Relaxed structures: Mg3B5C

Biaxial strain was applied to Mg3B5C in the (010) plane. Positive strain is tensile. Indices refer to the conventional cell of the ordered crystal (Amm2). On the hexagonal axes of the simpler crystal in which B and C aren't told apart, (010) is of the type {11-20}. The atoms and the rest of the lattice relaxed, so that the only stress is the imposed one.

Mg3B5C (Amm2), -2.4% biaxial strain in the (010) plane, relaxed in PBE (GPAW):
{"group": "Amm2", "cell": {"a": 3.431, "b": 3.022, "c": 15.314}, "sites": [["B", "2b", 0.5, 0, 0.1089], ["B", "2b", 0.5, 0, 0.2207], ["B", "2b", 0.5, 0, 0.4478], ["B", "2b", 0.5, 0, 0.7778], ["B", "2b", 0.5, 0, 0.8913], ["C", "2b", 0.5, 0, 0.5541], ["Mg", "2a", 0, 0, 0.3332], ["Mg", "2a", 0, 0, 0.6677], ["Mg", "2a", 0, 0, 0.9985]]}

Mg3B5C (Amm2), -1.2% biaxial strain in the (010) plane, relaxed in PBE (GPAW):
{"group": "Amm2", "cell": {"a": 3.473, "b": 3.015, "c": 15.502}, "sites": [["B", "2b", 0.5, 0, 0.1087], ["B", "2b", 0.5, 0, 0.2206], ["B", "2b", 0.5, 0, 0.448], ["B", "2b", 0.5, 0, 0.7779], ["B", "2b", 0.5, 0, 0.8913], ["C", "2b", 0.5, 0, 0.5539], ["Mg", "2a", 0, 0, 0.3332], ["Mg", "2a", 0, 0, 0.6681], ["Mg", "2a", 0, 0, 0.9983]]}

Mg3B5C (Amm2), +1.2% biaxial strain in the (010) plane, relaxed in PBE (GPAW):
{"group": "Amm2", "cell": {"a": 3.557, "b": 2.998, "c": 15.879}, "sites": [["B", "2b", 0.5, 0, 0.1081], ["B", "2b", 0.5, 0, 0.2202], ["B", "2b", 0.5, 0, 0.4483], ["B", "2b", 0.5, 0, 0.778], ["B", "2b", 0.5, 0, 0.8913], ["C", "2b", 0.5, 0, 0.5536], ["Mg", "2a", 0, 0, 0.3334], ["Mg", "2a", 0, 0, 0.6689], ["Mg", "2a", 0, 0, 0.9981]]}

Mg3B5C (Amm2), +2.4% biaxial strain in the (010) plane, relaxed in PBE (GPAW):
{"group": "Amm2", "cell": {"a": 3.6, "b": 2.99, "c": 16.067}, "sites": [["B", "2b", 0.5, 0, 0.1077], ["B", "2b", 0.5, 0, 0.22], ["B", "2b", 0.5, 0, 0.4485], ["B", "2b", 0.5, 0, 0.7781], ["B", "2b", 0.5, 0, 0.8913], ["C", "2b", 0.5, 0, 0.5535], ["Mg", "2a", 0, 0, 0.3335], ["Mg", "2a", 0, 0, 0.6694], ["Mg", "2a", 0, 0, 0.998]]}

Mg3B5C (Amm2), +2.4% biaxial strain in the (010) plane, other dimensions held, relaxed in PBE (GPAW):
{"group": "Amm2", "cell": {"a": 3.6, "b": 3.007, "c": 16.067}, "sites": [["B", "2b", 0.5, 0, 0.1078], ["B", "2b", 0.5, 0, 0.2201], ["B", "2b", 0.5, 0, 0.4485], ["B", "2b", 0.5, 0, 0.778], ["B", "2b", 0.5, 0, 0.8914], ["C", "2b", 0.5, 0, 0.5535], ["Mg", "2a", 0, 0, 0.3334], ["Mg", "2a", 0, 0, 0.6693], ["Mg", "2a", 0, 0, 0.998]]}
